Relaxed structures: PbZnSiSe4

In PbZnSiSe4, every Si atom was replaced by Ge or Sn. Each began in the structure of PbZnSiSe4, and the atoms and the lattice relaxed within its symmetry.

PbZnSiSe4 (I-4), unstable to distortion according to a learned potential, relaxed in PBEsol:
{"group": "I-4", "cell": {"a": 5.44, "c": 13.317}, "sites": [["Pb", "2d", 0, 0.5, 0.75], ["Se", "8g", 0.1991, 0.7311, 0.3954], ["Si", "2b", 0, 0, 0.5], ["Zn", "2a", 0, 0, 0]]}

PbZnSiSe4 (I-4), unstable to distortion according to a learned potential, relaxed in r2SCAN+rVV10:
{"group": "I-4", "cell": {"a": 5.455, "c": 13.362}, "sites": [["Pb", "2d", 0, 0.5, 0.75], ["Se", "8g", 0.2008, 0.7343, 0.3961], ["Si", "2b", 0, 0, 0.5], ["Zn", "2a", 0, 0, 0]]}

PbZnGeSe4 (I-4), unstable to distortion according to a learned potential, relaxed in PBEsol:
{"group": "I-4", "cell": {"a": 5.499, "c": 13.356}, "sites": [["Ge", "2b", 0, 0, 0.5], ["Pb", "2d", 0, 0.5, 0.75], ["Se", "8g", 0.2056, 0.7219, 0.3925], ["Zn", "2a", 0, 0, 0]]}

PbZnSnSe4 (I-4), unstable to distortion according to a learned potential, relaxed in PBEsol:
{"group": "I-4", "cell": {"a": 5.638, "c": 13.37}, "sites": [["Pb", "2d", 0, 0.5, 0.75], ["Se", "8g", 0.2063, 0.2806, 0.1128], ["Sn", "2b", 0, 0, 0.5], ["Zn", "2a", 0, 0, 0]]}

PbZnSnSe4 (I-4), unstable to distortion according to a learned potential, relaxed in r2SCAN+rVV10:
{"group": "I-4", "cell": {"a": 5.652, "c": 13.432}, "sites": [["Pb", "2d", 0, 0.5, 0.75], ["Se", "8g", 0.2099, 0.2791, 0.1119], ["Sn", "2b", 0, 0, 0.5], ["Zn", "2a", 0, 0, 0]]}

PbZnGeSe4 (I-4), held on the lattice of PbZnSiSe4, relaxed in r2SCAN:
{"group": "I-4", "cell": {"a": 5.482, "c": 13.529}, "sites": [["Ge", "2b", 0, 0, 0.5], ["Pb", "2d", 0, 0.5, 0.75], ["Se", "8g", 0.2086, 0.7267, 0.3938], ["Zn", "2a", 0, 0, 0]]}

PbZnGeSe4 (I-4), held on the lattice of PbZnSiSe4, relaxed in PBEsol:
{"group": "I-4", "cell": {"a": 5.44, "c": 13.317}, "sites": [["Ge", "2b", 0, 0, 0.5], ["Pb", "2d", 0, 0.5, 0.75], ["Se", "8g", 0.2043, 0.7197, 0.3917], ["Zn", "2a", 0, 0, 0]]}
